Na4CsH5 (R-3m)

Na4CsH5 was derived from Rb4KH5 (R-3m) by replacing K by Cs, then replacing Rb by Na.

How was it computed?
We optimised the atoms and lattice with plane-wave r2SCAN in VASP, keeping the symmetry. We then ran the hybrid HSE06 (VASP) on the result. For comparison we relaxed it with PBEsol (VASP).

Computing times, on virtual CPUs of a shared Intel Xeon server
Method | k-points | One run
r2SCAN (VASP) | 7×7×7 | 5.8 min on 1 CPU
PBEsol (VASP) | 7×7×7 | 88 s on 1 CPU
HSE06 (VASP) | 4×4×4 | 3.4 min on 16 CPUs
DD-r2SCANH (VASP) | 4×4×4 | 3.7 min on 16 CPUs
One run is the wall time to compute the 10-atom cell from scratch, at fixed geometry with those k-points, plus any analysis of its bands, orbitals and charges, which differs between methods. One run of DD-r2SCANH (VASP) leaves out the run for its permittivity.

What does the calculation predict?
Property | r2SCAN | HSE06 | PBEsol
Band gap (eV) | 2.50 | 3.14 | 1.94
Formation energy (eV/atom) | −0.223 | n/a | −0.157
Volume per atom (Å³) | 16.83 | n/a | 16.54
Harmonic-mean electron mass (m_e) | 0.549 | n/a | 0.532
Harmonic-mean hole mass (m_e) | 1.49 | n/a | n/a

In r2SCAN the gap is nearly direct; the valence edge is mainly H s; the conduction edge is mainly Cs d. The hybrid DD-r2SCANH in the program VASP disagrees on the band gap, giving 4.32 eV.

What is known of its stability?
At 0 K, the machine-learned potential PET-MAD-S 1.6 finds no imaginary vibration in a supercell of 40 atoms.

Where are the atoms?
data_Na4CsH5
_symmetry_space_group_name_H-M 'R-3m'
_symmetry_Int_Tables_number 166
_cell_length_a 3.596
_cell_length_b 3.596
_cell_length_c 45.084
_cell_angle_alpha 90
_cell_angle_beta 90
_cell_angle_gamma 120
loop_
_atom_site_label
_atom_site_fract_x
_atom_site_fract_y
_atom_site_fract_z
H1 0 0 0.5
H2 0 0 0.1066
H3 0 0 0.2867
Cs1 0 0 0
Na1 0 0 0.1967
Na2 0 0 0.4098

Cs has 6 H at 2.96 Å; Na has 6 H at 2.47 to 2.48 Å.